Relaxed structures: MgLaIrGe2

The outermost plane of La on both faces of a (100) film of MgLaIrGe2 was replaced by Sc, Y or Nd. The film has 30 atoms in its cell. They relaxed, at the in-plane lattice that an earlier step gave it.

A (100) film of MgLaIrGe2, about 12 Å thick, relaxed in PBEsol:
30
Lattice="4.1618 0 0 0 11.0912 0 0 0 23.4126" pbc="T T F"
Mg 0 2.678 6.326
Ge 2.081 9.487 6.31
La 2.081 6.137 6.469
Ge 2.081 1.136 6.592
Ir 0 8.315 6.834
Ge 0 4.265 8.379
Ir 2.081 2.785 8.532
La 0 10.982 8.468
Ge 0 6.796 8.771
Mg 2.081 8.335 8.802
Mg 0 2.793 10.543
Ge 2.081 1.277 10.571
La 2.081 5.535 10.682
Ir 0 8.336 10.812
Ge 2.081 9.873 10.776
Ir 2.081 2.79 12.6
Ge 0 4.328 12.637
La 0 11.08 12.73
Ge 0 6.823 12.842
Mg 2.081 8.339 12.869
Ge 2.081 1.25 14.641
Mg 0 2.789 14.611
La 2.081 5.437 14.944
Ir 0 8.33 14.88
Ge 2.081 9.811 15.034
Ir 2.081 2.769 16.579
Ge 0 6.682 16.82
La 0 0.591 16.944
Ge 0 3.942 17.102
Mg 2.081 8.223 17.087

A (100) film of MgLaIrGe2, about 12 Å thick, relaxed in r2SCAN:
30
Lattice="4.1618 0 0 0 11.0912 0 0 0 23.4126" pbc="T T F"
Mg 0 2.76 6.151
Ge 2.081 9.472 6.249
La 2.081 6.12 6.351
Ge 2.081 1.245 6.516
Ir 0 8.302 6.762
Ge 0 4.2 8.344
La 0 11.032 8.386
Ir 2.081 2.761 8.545
Ge 0 6.777 8.702
Mg 2.081 8.319 8.756
Ge 2.081 1.269 10.584
Mg 0 2.785 10.569
La 2.081 5.52 10.666
Ge 2.081 9.856 10.737
Ir 0 8.312 10.776
Ir 2.081 2.766 12.636
Ge 0 4.31 12.675
La 0 11.066 12.747
Ge 0 6.815 12.829
Mg 2.081 8.331 12.844
Ge 2.081 1.231 14.71
Mg 0 2.773 14.657
Ir 0 8.306 14.868
La 2.081 5.487 15.026
Ge 2.081 9.746 15.068
Ir 2.081 2.756 16.651
Ge 0 6.791 16.896
La 0 0.575 17.062
Ge 0 3.926 17.163
Mg 2.081 8.305 17.262

A (100) film of MgLaIrGe2, about 12 Å thick, with Sc for the outermost La, relaxed in PBEsol:
30
Lattice="4.1618 0 0 0 11.0912 0 0 0 23.7962" pbc="T T F"
Ge 2.081 9.202 6.414
Mg 0 2.603 6.643
Ge 2.081 1.063 6.833
Ir 0 8.199 7.041
Sc 2.081 6.034 7.277
Ge 0 4.376 8.537
Ir 2.081 2.921 8.606
La 0 10.93 8.62
Mg 2.081 8.383 9.011
Ge 0 6.857 9.059
Ge 2.081 1.349 10.667
Mg 0 2.863 10.682
La 2.081 5.629 10.956
Ge 2.081 9.92 10.968
Ir 0 8.399 11.072
Ir 2.081 2.854 12.724
La 0 0.084 12.84
Ge 0 4.374 12.829
Ge 0 6.895 13.129
Mg 2.081 8.409 13.115
Ge 2.081 1.311 14.737
Mg 0 2.837 14.785
La 2.081 5.385 15.176
Ir 0 8.466 15.19
Ge 2.081 9.922 15.259
Sc 0 0.489 16.519
Ir 2.081 2.654 16.755
Ge 0 6.609 16.963
Mg 2.081 8.149 17.154
Ge 0 3.656 17.382

A (100) film of MgLaIrGe2, about 12 Å thick, with Sc for the outermost La, relaxed in r2SCAN:
30
Lattice="4.1618 0 0 0 11.0912 0 0 0 23.7962" pbc="T T F"
Ge 2.081 9.044 6.279
Mg 0 2.697 6.57
Ge 2.081 1.169 6.75
Ir 0 8.118 6.945
Sc 2.081 6.017 7.21
La 0 10.969 8.51
Ir 2.081 2.926 8.594
Ge 0 4.353 8.566
Mg 2.081 8.381 8.945
Ge 0 6.855 9.013
Ge 2.081 1.371 10.654
Mg 0 2.875 10.734
Ge 2.081 9.925 10.898
La 2.081 5.636 10.967
Ir 0 8.392 11.038
La 0 0.091 12.829
Ir 2.081 2.847 12.758
Ge 0 4.379 12.898
Ge 0 6.917 13.142
Mg 2.081 8.421 13.063
Ge 2.081 1.31 14.783
Mg 0 2.836 14.851
Ir 0 8.472 15.203
Ge 2.081 9.898 15.231
La 2.081 5.423 15.286
Sc 0 0.472 16.586
Ir 2.081 2.572 16.851
Ge 0 6.715 17.046
Mg 2.081 8.242 17.226
Ge 0 3.499 17.517

A (100) film of MgLaIrGe2, about 12 Å thick, with Y for the outermost La, relaxed in PBEsol:
30
Lattice="4.1618 0 0 0 11.0912 0 0 0 23.7962" pbc="T T F"
Ge 2.081 9.35 6.448
Mg 0 2.664 6.556
Ge 2.081 1.116 6.801
Y 2.081 6.028 6.996
Ir 0 8.273 7.026
Ge 0 4.304 8.57
La 0 10.964 8.632
Ir 2.081 2.846 8.671
Ge 0 6.835 9.004
Mg 2.081 8.368 8.995
Ge 2.081 1.311 10.717
Mg 0 2.821 10.723
La 2.081 5.582 10.912
Ir 0 8.368 11.037
Ge 2.081 9.9 10.963
Ir 2.081 2.823 12.76
Ge 0 4.354 12.833
La 0 0.036 12.884
Ge 0 6.856 13.079
Mg 2.081 8.367 13.073
Ge 2.081 1.29 14.792
Mg 0 2.822 14.801
Ir 0 8.392 15.125
La 2.081 5.418 15.164
Ge 2.081 9.85 15.227
Y 0 0.483 16.8
Ir 2.081 2.727 16.77
Ge 0 6.662 16.995
Mg 2.081 8.21 17.24
Ge 0 3.805 17.348
